Relaxed structures: Rh3PtAl4

Films of Rh3PtAl4 with (110) faces were cut to different thicknesses. Each has the bulk's composition, and bare surfaces. The in-plane lattice was held at the bulk's, and all atoms relaxed.

Rh3PtAl4 (P4/mmm), relaxed in r2SCAN:
{"group": "P4/mmm", "cell": {"a": 2.937, "c": 12.545}, "sites": [["Al", "2h", 0.5, 0.5, 0.1217], ["Al", "2h", 0.5, 0.5, 0.3661], ["Pt", "1b", 0, 0, 0.5], ["Rh", "1a", 0, 0, 0], ["Rh", "2g", 0, 0, 0.2434]]}

Rh3PtAl4 (P4/mmm), relaxed in PBEsol:
{"group": "P4/mmm", "cell": {"a": 2.93, "c": 12.538}, "sites": [["Al", "2h", 0.5, 0.5, 0.1217], ["Al", "2h", 0.5, 0.5, 0.3661], ["Pt", "1b", 0, 0, 0.5], ["Rh", "1a", 0, 0, 0], ["Rh", "2g", 0, 0, 0.2435]]}

The (110) surface of Rh3PtAl4 (P4/mmm), 4.1 Å film, relaxed in r2SCAN:
16
Lattice="12.5421 0 0 0 4.1545 0 0 0 15.0708" pbc="T T F"
Al 4.664 0 6.514
Al 7.878 0 6.514
Rh 0 2.077 6.505
Rh 3.167 2.077 6.498
Pt 6.271 2.077 6.474
Rh 9.375 2.077 6.498
Al 1.571 0 6.565
Al 10.971 0 6.565
Al 1.571 2.077 8.506
Al 10.971 2.077 8.506
Rh 0 0 8.566
Rh 3.167 0 8.573
Pt 6.271 0 8.596
Rh 9.375 0 8.573
Al 4.664 2.077 8.557
Al 7.878 2.077 8.557

The (110) surface of Rh3PtAl4 (P4/mmm), 4.1 Å film, relaxed in PBEsol:
16
Lattice="12.5388 0 0 0 4.143 0 0 0 15.0708" pbc="T T F"
Al 1.569 0 6.545
Al 4.661 0 6.492
Al 7.878 0 6.492
Al 10.97 0 6.545
Rh 0 2.071 6.517
Rh 3.165 2.071 6.511
Pt 6.269 2.071 6.49
Rh 9.374 2.071 6.511
Al 1.569 2.071 8.525
Al 10.97 2.071 8.525
Rh 0 0 8.554
Rh 3.165 0 8.56
Pt 6.269 0 8.581
Rh 9.374 0 8.56
Al 4.661 2.071 8.579
Al 7.878 2.071 8.579

The (110) surface of Rh3PtAl4 (P4/mmm), 6.2 Å film, relaxed in r2SCAN:
24
Lattice="12.5421 0 0 0 4.1545 0 0 0 17.1417" pbc="T T F"
Al 4.719 0 6.346
Al 7.823 0 6.346
Al 1.603 0 6.493
Al 10.939 0 6.493
Rh 0 2.077 6.579
Rh 3.172 2.077 6.556
Pt 6.271 2.077 6.552
Rh 9.37 2.077 6.556
Rh 0 0 8.571
Rh 3.156 0 8.571
Pt 6.271 0 8.571
Rh 9.387 0 8.571
Al 1.587 2.077 8.571
Al 4.654 2.077 8.571
Al 7.889 2.077 8.571
Al 10.955 2.077 8.571
Al 1.603 0 10.649
Al 10.939 0 10.649
Rh 0 2.077 10.563
Rh 3.172 2.077 10.586
Pt 6.271 2.077 10.589
Rh 9.37 2.077 10.586
Al 4.719 0 10.795
Al 7.823 0 10.795

The (110) surface of Rh3PtAl4 (P4/mmm), 6.2 Å film, relaxed in PBEsol:
24
Lattice="12.5388 0 0 0 4.143 0 0 0 17.1417" pbc="T T F"
Al 4.702 0 6.354
Al 7.837 0 6.354
Al 1.593 0 6.485
Al 10.946 0 6.485
Rh 0 2.071 6.587
Rh 3.164 2.071 6.565
Pt 6.269 2.071 6.563
Rh 9.375 2.071 6.565
Rh 0 0 8.571
Rh 3.146 0 8.571
Pt 6.269 0 8.571
Rh 9.393 0 8.571
Al 1.582 2.071 8.571
Al 4.648 2.071 8.571
Al 7.891 2.071 8.571
Al 10.957 2.071 8.571
Rh 0 2.071 10.555
Rh 3.164 2.071 10.577
Pt 6.269 2.071 10.579
Rh 9.375 2.071 10.577
Al 1.593 0 10.657
Al 10.946 0 10.657
Al 4.702 0 10.787
Al 7.837 0 10.787

The (110) surface of Rh3PtAl4 (P4/mmm), 8.3 Å film, relaxed in r2SCAN:
32
Lattice="12.5421 0 0 0 4.1545 0 0 0 19.2125" pbc="T T F"
Al 4.708 0 6.367
Al 7.835 0 6.367
Al 1.578 0 6.469
Al 10.964 0 6.469
Rh 0 2.077 6.544
Rh 3.155 2.077 6.536
Rh 9.387 2.077 6.536
Pt 6.271 2.077 6.576
Al 1.557 2.077 8.533
Al 4.614 2.077 8.529
Al 7.928 2.077 8.529
Al 10.985 2.077 8.533
Rh 0 0 8.596
Rh 3.1 0 8.595
Pt 6.271 0 8.633
Rh 9.442 0 8.595
Rh 0 2.077 10.616
Rh 3.1 2.077 10.617
Pt 6.271 2.077 10.579
Rh 9.442 2.077 10.617
Al 1.557 0 10.679
Al 4.614 0 10.684
Al 7.928 0 10.684
Al 10.985 0 10.679
Pt 6.271 0 12.636
Rh 0 0 12.668
Rh 3.155 0 12.677
Rh 9.387 0 12.677
Al 1.578 2.077 12.743
Al 10.964 2.077 12.743
Al 4.708 2.077 12.846
Al 7.835 2.077 12.846

The (110) surface of Rh3PtAl4 (P4/mmm), 8.3 Å film, relaxed in PBEsol:
32
Lattice="12.5388 0 0 0 4.143 0 0 0 19.2125" pbc="T T F"
Al 4.697 0 6.37
Al 7.842 0 6.37
Al 1.576 0 6.46
Al 10.963 0 6.46
Rh 0 2.071 6.555
Rh 3.148 2.071 6.55
Pt 6.269 2.071 6.597
Rh 9.391 2.071 6.55
Al 1.553 2.071 8.54
Al 4.608 2.071 8.54
Al 7.93 2.071 8.54
Al 10.986 2.071 8.54
Rh 0 0 8.596
Rh 3.09 0 8.597
Pt 6.269 0 8.635
Rh 9.448 0 8.597
Rh 0 2.071 10.616
Rh 3.09 2.071 10.616
Pt 6.269 2.071 10.577
Rh 9.448 2.071 10.616
Al 1.553 0 10.672
Al 4.608 0 10.673
Al 7.93 0 10.673
Al 10.986 0 10.672
Pt 6.269 0 12.616
Rh 0 0 12.657
Rh 3.148 0 12.662
Rh 9.391 0 12.662
Al 1.576 2.071 12.753
Al 4.697 2.071 12.843
Al 7.842 2.071 12.843
Al 10.963 2.071 12.753

The (110) surface of Rh3PtAl4 (P4/mmm), 10.4 Å film, relaxed in r2SCAN:
40
Lattice="12.5421 0 0 0 4.1545 0 0 0 21.2834" pbc="T T F"
Al 1.58 0 6.434
Al 4.706 0 6.402
Al 7.836 0 6.402
Al 10.962 0 6.434
Rh 0 2.077 6.515
Rh 3.156 2.077 6.545
Rh 9.386 2.077 6.545
Pt 6.271 2.077 6.633
Al 1.535 2.077 8.513
Al 11.007 2.077 8.513
Rh 0 0 8.558
Rh 3.063 0 8.585
Rh 9.479 0 8.585
Al 4.591 2.077 8.563
Al 7.951 2.077 8.563
Pt 6.271 0 8.691
Al 1.516 0 10.642
Al 4.554 0 10.642
Al 7.988 0 10.642
Al 11.026 0 10.642
Rh 0 2.077 10.642
Rh 3.028 2.077 10.642
Pt 6.271 2.077 10.642
Rh 9.514 2.077 10.642
Pt 6.271 0 12.592
Rh 0 0 12.725
Rh 3.063 0 12.698
Rh 9.479 0 12.698
Al 4.591 2.077 12.72
Al 7.951 2.077 12.72
Al 1.535 2.077 12.771
Al 11.007 2.077 12.771
Rh 3.156 2.077 14.739
Pt 6.271 2.077 14.65
Rh 9.386 2.077 14.739
Al 1.58 0 14.85
Al 10.962 0 14.85
Rh 0 2.077 14.769
Al 4.706 0 14.881
Al 7.836 0 14.881

The (110) surface of Rh3PtAl4 (P4/mmm), 10.4 Å film, relaxed in PBEsol:
40
Lattice="12.5388 0 0 0 4.143 0 0 0 21.2834" pbc="T T F"
Al 1.577 0 6.427
Al 4.696 0 6.403
Al 7.843 0 6.403
Al 10.962 0 6.427
Rh 0 2.071 6.53
Rh 3.148 2.071 6.561
Rh 9.39 2.071 6.561
Pt 6.269 2.071 6.651
Al 1.534 2.071 8.521
Al 11.005 2.071 8.521
Rh 0 0 8.563
Rh 3.06 0 8.591
Rh 9.479 0 8.591
Al 4.588 2.071 8.571
Al 7.951 2.071 8.571
Pt 6.269 0 8.697
Al 1.514 0 10.642
Al 4.55 0 10.642
Al 7.989 0 10.642
Al 11.025 0 10.642
Rh 0 2.071 10.642
Rh 3.025 2.071 10.642
Pt 6.269 2.071 10.642
Rh 9.514 2.071 10.642
Pt 6.269 0 12.587
Rh 0 0 12.721
Rh 3.06 0 12.693
Rh 9.479 0 12.693
Al 4.588 2.071 12.712
Al 7.951 2.071 12.712
Al 1.534 2.071 12.762
Al 11.005 2.071 12.762
Pt 6.269 2.071 14.632
Rh 3.148 2.071 14.723
Rh 9.39 2.071 14.723
Rh 0 2.071 14.753
Al 1.577 0 14.857
Al 4.696 0 14.88
Al 7.843 0 14.88
Al 10.962 0 14.857
